Computed properties of AlIn3Se4 (Pm-3m)

AlIn3Se4 was built from InSe (Fm-3m) by replacing 25% of the In by Al in an ordered pattern.

We optimised the atoms and lattice with plane-wave r2SCAN in our DFT code, keeping the symmetry. For comparison we relaxed it with the hybrid HSE06 (our DFT code), PBEsol (our DFT code) and the machine-learned potential MACE-MPA-0.

Computing times, on virtual CPUs of a shared AMD EPYC server
Method | k-points | One run
r2SCAN (our DFT code) | 7×7×7 | 46 s on 1 CPU
r2SCAN (VASP) | 7×7×7 | not given
PBEsol (our DFT code) | 7×7×7 | 25 s on 1 CPU
r2SCAN+SOC (our DFT code) | 7×7×7 | 71 s on 1 CPU
HSE06 (our DFT code) | 6×6×6 | 62 s on 6 CPUs
MACE-MPA-0 | n/a | under 1 s on 1 CPU
One run is the wall time to compute the 8-atom cell from scratch, at fixed geometry with those k-points, plus any analysis of its bands, orbitals and charges, which differs between methods.

A machine-learned potential finds that this structure, once disturbed, distorts and gains at least 10 meV per atom. HSE06 tends to make a metal's bands too wide and its moments too large, so a GGA is often nearer to measurement. The density of states is a broadened average over interpolated bands, and can be 20% or more from the value at the Fermi level itself.

Formation energy (eV/atom): r2SCAN gives −0.475, HSE06 gives −0.425, PBEsol gives −0.399, MACE-MPA-0 gives −0.409
Volume per atom (Å³): r2SCAN gives 24.16, HSE06 gives 23.93, PBEsol gives 23.52, MACE-MPA-0 gives 24.83
Bulk modulus (GPa): HSE06 gives 61, PBEsol gives 62, MACE-MPA-0 gives 33
Density of states within 0.4 eV of E_F (states/eV per atom): r2SCAN gives 0.44, HSE06 gives 0.38, PBEsol gives 0.46
Shear modulus (GPa): PBEsol gives 12, MACE-MPA-0 gives 18
Debye temperature from elasticity (K): PBEsol gives 164, MACE-MPA-0 gives 202

It has no band gap in r2SCAN, and the states at the Fermi level are mainly Se p and In s. It has none in HSE06 either.

At 0 K, r2SCAN finds it unstable, with imaginary vibration at the zone centre (down to 89i cm⁻¹), though SOGGA in the program VASP finds no imaginary vibration at the zone centre.

Cubic, Pm-3m (No. 221), with a = 5.782 Å
Se 1b (1/2, 1/2, 1/2), 3d (0, 0, 1/2)
Al 1a (0, 0, 0)
In 3c (0, 1/2, 1/2)